Relaxed structures: Mg5ZnO6

One point defect at a time was put into Mg5ZnO6: Zn-on-Mg antisite (site 1 of 3); Zn-on-Mg antisite (site 3 of 3). The perfect cell has 48 atoms. Its lattice was held, and the atoms relaxed.

Mg5ZnO6 (P4/mmm), relaxed in HSE06:
{"group": "P4/mmm", "cell": {"a": 2.981, "c": 12.642}, "sites": [["Mg", "1c", 0.5, 0.5, 0], ["Mg", "2g", 0, 0, 0.1656], ["Mg", "2h", 0.5, 0.5, 0.333], ["O", "1a", 0, 0, 0], ["O", "1d", 0.5, 0.5, 0.5], ["O", "2g", 0, 0, 0.3311], ["O", "2h", 0.5, 0.5, 0.166], ["Zn", "1b", 0, 0, 0.5]]}

Mg5ZnO6 (P4/mmm), relaxed in r2SCAN+D3(BJ):
{"group": "P4/mmm", "cell": {"a": 2.968, "c": 12.588}, "sites": [["Mg", "1c", 0.5, 0.5, 0], ["Mg", "2g", 0, 0, 0.1657], ["Mg", "2h", 0.5, 0.5, 0.3332], ["O", "1a", 0, 0, 0], ["O", "1d", 0.5, 0.5, 0.5], ["O", "2g", 0, 0, 0.3312], ["O", "2h", 0.5, 0.5, 0.1661], ["Zn", "1b", 0, 0, 0.5]]}

A neutral Zn-on-Mg antisite (site 1 of 3) in Mg5ZnO6 (P4/mmm), 48-atom cell, relaxed in HSE06:
{"group": "I4mm", "cell": {"a": 5.962, "c": 25.284}, "sites": [["Mg", "2a", 0, 0, 0.0828], ["Mg", "2a", 0, 0, 0.5832], ["Mg", "2a", 0, 0, 0.9172], ["Mg", "4b", 0, 0.5, 0.0828], ["Mg", "4b", 0, 0.5, 0.4172], ["Mg", "8c", 0.2499, 0.2499, 0.3335], ["Mg", "8c", 0.2499, 0.2499, 0.6665], ["Mg", "8c", 0.25, 0.25, 0.5], ["O", "2a", 0, 0, 0.0002], ["O", "2a", 0, 0, 0.1655], ["O", "2a", 0, 0, 0.3334], ["O", "2a", 0, 0, 0.501], ["O", "2a", 0, 0, 0.6656], ["O", "2a", 0, 0, 0.8343], ["O", "4b", 0, 0.5, 0.1656], ["O", "4b", 0, 0.5, 0.3345], ["O", "4b", 0, 0.5, 0.4999], ["O", "8c", 0.2474, 0.2474, 0.917], ["O", "8c", 0.2499, 0.2499, 0.7499], ["O", "8c", 0.2499, 0.2499, 0.0831], ["Zn", "2a", 0, 0, 0.2494], ["Zn", "2a", 0, 0, 0.4173], ["Zn", "2a", 0, 0, 0.75], ["Zn", "4b", 0, 0.5, 0.25]]}

A neutral Zn-on-Mg antisite (site 1 of 3) in Mg5ZnO6 (P4/mmm), 48-atom cell, relaxed in PBEsol:
{"group": "I4mm", "cell": {"a": 5.975, "c": 25.329}, "sites": [["Mg", "2a", 0, 0, 0.0829], ["Mg", "2a", 0, 0, 0.5834], ["Mg", "2a", 0, 0, 0.917], ["Mg", "4b", 0, 0.5, 0.0829], ["Mg", "4b", 0, 0.5, 0.417], ["Mg", "8c", 0.2497, 0.2497, 0.3332], ["Mg", "8c", 0.2498, 0.2498, 0.4999], ["Mg", "8c", 0.2499, 0.2499, 0.6669], ["O", "2a", 0, 0, 0.0001], ["O", "2a", 0, 0, 0.1658], ["O", "2a", 0, 0, 0.3332], ["O", "2a", 0, 0, 0.501], ["O", "2a", 0, 0, 0.6659], ["O", "2a", 0, 0, 0.8341], ["O", "4b", 0, 0.5, 0.1658], ["O", "4b", 0, 0.5, 0.3343], ["O", "4b", 0, 0.5, 0.4999], ["O", "8c", 0.2475, 0.2475, 0.9168], ["O", "8c", 0.2499, 0.2499, 0.75], ["O", "8c", 0.25, 0.25, 0.0832], ["Zn", "2a", 0, 0, 0.2494], ["Zn", "2a", 0, 0, 0.4172], ["Zn", "2a", 0, 0, 0.7501], ["Zn", "4b", 0, 0.5, 0.25]]}

A neutral Zn-on-Mg antisite (site 1 of 3) in Mg5ZnO6 (P4/mmm), 48-atom cell, relaxed in r2SCAN:
{"group": "I4mm", "cell": {"a": 5.963, "c": 25.291}, "sites": [["Mg", "2a", 0, 0, 0.0829], ["Mg", "2a", 0, 0, 0.5833], ["Mg", "2a", 0, 0, 0.9171], ["Mg", "4b", 0, 0.5, 0.0829], ["Mg", "4b", 0, 0.5, 0.4171], ["Mg", "8c", 0.2498, 0.2498, 0.3334], ["Mg", "8c", 0.2499, 0.2499, 0.5], ["Mg", "8c", 0.2499, 0.2499, 0.6666], ["O", "2a", 0, 0, 0.0001], ["O", "2a", 0, 0, 0.1656], ["O", "2a", 0, 0, 0.3333], ["O", "2a", 0, 0, 0.501], ["O", "2a", 0, 0, 0.6657], ["O", "2a", 0, 0, 0.8342], ["O", "4b", 0, 0.5, 0.1656], ["O", "4b", 0, 0.5, 0.3345], ["O", "4b", 0, 0.5, 0.4999], ["O", "8c", 0.2473, 0.2473, 0.9169], ["O", "8c", 0.2499, 0.2499, 0.7499], ["O", "8c", 0.2499, 0.2499, 0.0831], ["Zn", "2a", 0, 0, 0.2494], ["Zn", "2a", 0, 0, 0.4172], ["Zn", "2a", 0, 0, 0.7501], ["Zn", "4b", 0, 0.5, 0.25]]}

A neutral Zn-on-Mg antisite (site 1 of 3) in Mg5ZnO6 (P4/mmm), 48-atom cell, relaxed in r2SCAN+D3(BJ):
{"group": "I4mm", "cell": {"a": 5.936, "c": 25.176}, "sites": [["Mg", "2a", 0, 0, 0.0829], ["Mg", "2a", 0, 0, 0.5833], ["Mg", "2a", 0, 0, 0.9171], ["Mg", "4b", 0, 0.5, 0.0829], ["Mg", "4b", 0, 0.5, 0.4171], ["Mg", "8c", 0.2498, 0.2498, 0.3334], ["Mg", "8c", 0.2499, 0.2499, 0.5], ["Mg", "8c", 0.2499, 0.2499, 0.6666], ["O", "2a", 0, 0, 0.0002], ["O", "2a", 0, 0, 0.1656], ["O", "2a", 0, 0, 0.3333], ["O", "2a", 0, 0, 0.5011], ["O", "2a", 0, 0, 0.6656], ["O", "2a", 0, 0, 0.8342], ["O", "4b", 0, 0.5, 0.1656], ["O", "4b", 0, 0.5, 0.3345], ["O", "4b", 0, 0.5, 0.4999], ["O", "8c", 0.2473, 0.2473, 0.917], ["O", "8c", 0.2499, 0.2499, 0.7499], ["O", "8c", 0.2499, 0.2499, 0.0831], ["Zn", "2a", 0, 0, 0.2494], ["Zn", "2a", 0, 0, 0.4172], ["Zn", "2a", 0, 0, 0.7501], ["Zn", "4b", 0, 0.5, 0.25]]}

A neutral Zn-on-Mg antisite (site 3 of 3) in Mg5ZnO6 (P4/mmm), 48-atom cell, relaxed in HSE06:
{"group": "I4mm", "cell": {"a": 5.962, "c": 25.284}, "sites": [["Mg", "2a", 0, 0, 0.0836], ["Mg", "2a", 0, 0, 0.2496], ["Mg", "2a", 0, 0, 0.5839], ["Mg", "2a", 0, 0, 0.75], ["Mg", "2a", 0, 0, 0.9165], ["Mg", "4b", 0, 0.5, 0.0836], ["Mg", "4b", 0, 0.5, 0.25], ["Mg", "4b", 0, 0.5, 0.4166], ["Mg", "8c", 0.2499, 0.2499, 0.8328], ["Mg", "8c", 0.25, 0.25, 0.6672], ["O", "2a", 0, 0, 0.0002], ["O", "2a", 0, 0, 0.167], ["O", "2a", 0, 0, 0.3319], ["O", "2a", 0, 0, 0.5009], ["O", "2a", 0, 0, 0.667], ["O", "2a", 0, 0, 0.8328], ["O", "4b", 0, 0.5, 0.167], ["O", "4b", 0, 0.5, 0.3331], ["O", "4b", 0, 0.5, 0.5], ["O", "8c", 0.2475, 0.2475, 0.9156], ["O", "8c", 0.2499, 0.2499, 0.7499], ["O", "8c", 0.2499, 0.2499, 0.0845], ["Zn", "2a", 0, 0, 0.416], ["Zn", "8c", 0.2499, 0.2499, 0.5001]]}

A neutral Zn-on-Mg antisite (site 3 of 3) in Mg5ZnO6 (P4/mmm), 48-atom cell, relaxed in PBEsol:
{"group": "I4mm", "cell": {"a": 5.975, "c": 25.329}, "sites": [["Mg", "2a", 0, 0, 0.0831], ["Mg", "2a", 0, 0, 0.2495], ["Mg", "2a", 0, 0, 0.5835], ["Mg", "2a", 0, 0, 0.75], ["Mg", "2a", 0, 0, 0.917], ["Mg", "4b", 0, 0.5, 0.0831], ["Mg", "4b", 0, 0.5, 0.25], ["Mg", "4b", 0, 0.5, 0.417], ["Mg", "8c", 0.2499, 0.2499, 0.333], ["Mg", "8c", 0.25, 0.25, 0.667], ["O", "2a", 0, 0, 0.0002], ["O", "2a", 0, 0, 0.1668], ["O", "2a", 0, 0, 0.3321], ["O", "2a", 0, 0, 0.5006], ["O", "2a", 0, 0, 0.6669], ["O", "2a", 0, 0, 0.8331], ["O", "4b", 0, 0.5, 0.1669], ["O", "4b", 0, 0.5, 0.3333], ["O", "4b", 0, 0.5, 0.5], ["O", "8c", 0.2476, 0.2476, 0.9159], ["O", "8c", 0.25, 0.25, 0.75], ["O", "8c", 0.25, 0.25, 0.5843], ["Zn", "2a", 0, 0, 0.4162], ["Zn", "8c", 0.2498, 0.2498, 0.5]]}

A neutral Zn-on-Mg antisite (site 3 of 3) in Mg5ZnO6 (P4/mmm), 48-atom cell, relaxed in r2SCAN:
{"group": "I4mm", "cell": {"a": 5.963, "c": 25.291}, "sites": [["Mg", "2a", 0, 0, 0.0834], ["Mg", "2a", 0, 0, 0.2496], ["Mg", "2a", 0, 0, 0.5838], ["Mg", "2a", 0, 0, 0.75], ["Mg", "2a", 0, 0, 0.9167], ["Mg", "4b", 0, 0.5, 0.0834], ["Mg", "4b", 0, 0.5, 0.25], ["Mg", "4b", 0, 0.5, 0.4167], ["Mg", "8c", 0.25, 0.25, 0.3329], ["Mg", "8c", 0.25, 0.25, 0.6671], ["O", "2a", 0, 0, 0.0002], ["O", "2a", 0, 0, 0.1669], ["O", "2a", 0, 0, 0.3319], ["O", "2a", 0, 0, 0.5008], ["O", "2a", 0, 0, 0.667], ["O", "2a", 0, 0, 0.8329], ["O", "4b", 0, 0.5, 0.167], ["O", "4b", 0, 0.5, 0.3331], ["O", "4b", 0, 0.5, 0.5], ["O", "8c", 0.2475, 0.2475, 0.9157], ["O", "8c", 0.2499, 0.2499, 0.7499], ["O", "8c", 0.25, 0.25, 0.0845], ["Zn", "2a", 0, 0, 0.4161], ["Zn", "8c", 0.2499, 0.2499, 0.5001]]}

A neutral Zn-on-Mg antisite (site 3 of 3) in Mg5ZnO6 (P4/mmm), 48-atom cell, relaxed in r2SCAN+D3(BJ):
{"group": "I4mm", "cell": {"a": 5.936, "c": 25.176}, "sites": [["Mg", "2a", 0, 0, 0.0834], ["Mg", "2a", 0, 0, 0.2496], ["Mg", "2a", 0, 0, 0.5838], ["Mg", "2a", 0, 0, 0.75], ["Mg", "2a", 0, 0, 0.9167], ["Mg", "4b", 0, 0.5, 0.0834], ["Mg", "4b", 0, 0.5, 0.25], ["Mg", "4b", 0, 0.5, 0.4167], ["Mg", "8c", 0.25, 0.25, 0.6671], ["Mg", "8c", 0.25, 0.25, 0.3328], ["O", "2a", 0, 0, 0.0002], ["O", "2a", 0, 0, 0.1669], ["O", "2a", 0, 0, 0.3319], ["O", "2a", 0, 0, 0.5009], ["O", "2a", 0, 0, 0.667], ["O", "2a", 0, 0, 0.8329], ["O", "4b", 0, 0.5, 0.167], ["O", "4b", 0, 0.5, 0.3331], ["O", "4b", 0, 0.5, 0.4999], ["O", "8c", 0.2474, 0.2474, 0.9156], ["O", "8c", 0.2499, 0.2499, 0.7499], ["O", "8c", 0.25, 0.25, 0.0845], ["Zn", "2a", 0, 0, 0.4161], ["Zn", "8c", 0.2499, 0.2499, 0.5001]]}
